Relaxed structures: Ni4GeSi3

Biaxial strain was applied to Ni4GeSi3 in the (001) plane. Positive strain is tensile. Indices refer to the conventional cell of the ordered crystal (Pm). The atoms and the rest of the lattice relaxed, so that the only stress is the imposed one.

Ni4GeSi3 (Pm), -1.5% biaxial strain in the (001) plane, relaxed in PBE (VASP):
{"group": "Pm", "cell": {"a": 5.178, "b": 3.314, "c": 5.781, "beta": 90.01}, "sites": [["Ge", "1a", 0.6819, 0, 0.9184], ["Ni", "1a", 0.0113, 0, 0.1962], ["Ni", "1a", 0.5055, 0, 0.3139], ["Ni", "1b", 0.0021, 0.5, 0.8061], ["Ni", "1b", 0.4862, 0.5, 0.6816], ["Si", "1a", 0.1803, 0, 0.5776], ["Si", "1b", 0.3147, 0.5, 0.0841], ["Si", "1b", 0.8181, 0.5, 0.4221]]}

Ni4GeSi3 (Pm), +1.5% biaxial strain in the (001) plane, relaxed in PBE (VASP):
{"group": "Pm", "cell": {"a": 5.335, "b": 3.415, "c": 5.623, "beta": 90.14}, "sites": [["Ge", "1a", 0.683, 0, 0.0878], ["Ni", "1a", 0.0115, 0, 0.8053], ["Ni", "1a", 0.5043, 0, 0.6853], ["Ni", "1b", 0.0032, 0.5, 0.1917], ["Ni", "1b", 0.4846, 0.5, 0.3194], ["Si", "1a", 0.1803, 0, 0.4172], ["Si", "1b", 0.3154, 0.5, 0.9108], ["Si", "1b", 0.8178, 0.5, 0.5825]]}
